Relaxed structures: MnPt2Cu6

Films of MnPt2Cu6 were cut with (001) or (100) faces. Each has the bulk's composition, and bare surfaces. Indices refer to the conventional cell of the ordered crystal (C2/m). The in-plane lattice was held at the bulk's, and all atoms relaxed.

The (001) surface of MnPt2Cu6 (C2/m), 11.1 Å film, spin-polarized, not the ground state, relaxed in r2SCAN:
18
Lattice="3.6655 0 0 -1.8327 5.5436 0 0 0 22.2656" pbc="T T F"
Pt 1.833 1.835 6.485
Cu 0 3.73 6.531
Cu 1.833 5.476 6.527
Mn 0 1.826 8.293
Cu 1.833 3.745 8.308
Cu 0 5.463 8.308
Pt 1.833 1.806 10.175
Cu 0 3.736 10.159
Cu 1.833 5.485 10.179
Cu 1.833 0.028 12.087
Cu 0 1.777 12.107
Pt 1.833 3.707 12.091
Cu 0 0.05 13.957
Cu 1.833 1.768 13.957
Mn 0 3.687 13.973
Cu 1.833 0.037 15.739
Cu 0 1.783 15.735
Pt 1.833 3.678 15.781

The (001) surface of MnPt2Cu6 (C2/m), 11.1 Å film, spin-polarized, not the ground state, relaxed in PBEsol:
18
Lattice="3.6237 0 0 -1.8118 5.5306 0 0 0 22.2656" pbc="T T F"
Pt 1.812 1.832 6.538
Cu 0 3.717 6.579
Cu 1.812 5.473 6.577
Mn 0 1.823 8.319
Cu 1.812 3.726 8.338
Cu 0 5.465 8.342
Pt 1.812 1.81 10.176
Cu 0 3.722 10.159
Cu 1.812 5.478 10.189
Cu 1.812 0.022 12.077
Cu 0 1.779 12.107
Pt 1.812 3.69 12.09
Cu 0 0.035 13.924
Cu 1.812 1.774 13.927
Mn 0 3.677 13.946
Cu 1.812 0.028 15.689
Cu 0 1.783 15.686
Pt 1.812 3.668 15.727

The (100) surface of MnPt2Cu6 (C2/m), 10.5 Å film, spin-polarized, not the ground state, relaxed in r2SCAN:
18
Lattice="3.6655 0 0 0 5.926 0 0 0 22.9869" pbc="T T F"
Cu 1.833 3.102 6.605
Cu 0 4.784 7.125
Cu 1.833 0.612 7.663
Pt 0 2.389 8.172
Mn 1.833 4.178 8.881
Pt 0 0.029 9.468
Cu 1.833 1.838 10.087
Cu 0 3.574 10.672
Cu 1.833 5.35 11.238
Cu 0 1.268 11.749
Cu 1.833 3.044 12.315
Cu 0 4.779 12.9
Pt 1.833 0.663 13.519
Mn 0 2.44 14.106
Pt 1.833 4.229 14.815
Cu 0 0.08 15.324
Cu 1.833 1.834 15.862
Cu 0 3.516 16.382
